Crystal record: Pt4Al3In3 (Cm)

This crystal was built from Pt2In3 (P-3m1) by replacing 50% of the In by Al in an ordered pattern.

Our DFT code relaxed the cell in r2SCAN, with our DFT code's soft PAW datasets, plane waves to 500 eV, Gaussian smearing of 0.1 eV. A copy was also relaxed with the hybrid HSE06 (our DFT code), PBEsol (our DFT code) and the machine-learned potential PET-OMat-S.

Computing times, on virtual CPUs of a shared AMD EPYC server
Method | k-points | One run
r2SCAN (our DFT code) | 8×8×8 | 2.8 min on 2 CPUs
r2SCAN (VASP) | 8×8×8 | not given
PBEsol (our DFT code) | 8×8×8 | 3.1 min on 1 CPU
rSCAN (VASP) | 8×8×8 | not given
mTASK (VASP) | 8×8×8 | not given
HISS (our DFT code) | 8×8×8 | 3.6 min on 16 CPUs
HSE06 (our DFT code) | 8×8×8 | 1.8 min on 16 CPUs
PET-OMat-S | n/a | under 1 s on 1 CPU
One run is the wall time to compute the 10-atom cell from scratch, at fixed geometry with those k-points, plus any analysis of its bands, orbitals and charges, which differs between methods.

HSE06 tends to make a metal's bands too wide and its moments too large, so a GGA is often nearer to measurement. The density of states is a broadened average over interpolated bands, and can be 20% or more from the value at the Fermi level itself.

The crystal is monoclinic (Cm). Its primitive cell in extended XYZ format, in Å:
10
Lattice="2.1648 -3.7495 0 -4.3465 -0.0098 -5.5017 4.3401 0.0061 -5.4967" pbc="T T T"
Al 2.16 -3.752 -10.981
Al -0.004 -0.002 -5.448
Al -0.006 -2.503 -3.622
In 2.188 -1.236 -7.469
In 2.14 -1.264 -1.959
In 0.004 -2.498 -9.057
Pt -2.111 -1.219 -4.638
Pt 2.101 -1.287 -4.677
Pt 4.338 -2.495 -6.381
Pt -0.022 -2.512 -6.259

Property | Method and value
Formation energy (eV/atom) | r2SCAN gives −0.802, HSE06 gives −0.882, PBEsol gives −0.714, PET-OMat-S gives −0.689
Volume per atom (Å³) | r2SCAN gives 17.93, HSE06 gives 17.88, PBEsol gives 17.75, PET-OMat-S gives 18.41
Bulk modulus (GPa) | PET-OMat-S gives 126
Density of states within 0.4 eV of E_F (states/eV per atom) | r2SCAN gives 0.19, HSE06 gives 0.17, PBEsol gives 0.20

It has no band gap in r2SCAN. It has none in HISS or HSE06 either.

At 0 K, PET-OMat-S finds no imaginary vibration in a supercell of 20 atoms. Its r2SCAN energy of mixing from Pt2In3 and Pt2Al3 in the P-3m1 structure is +39 meV/atom.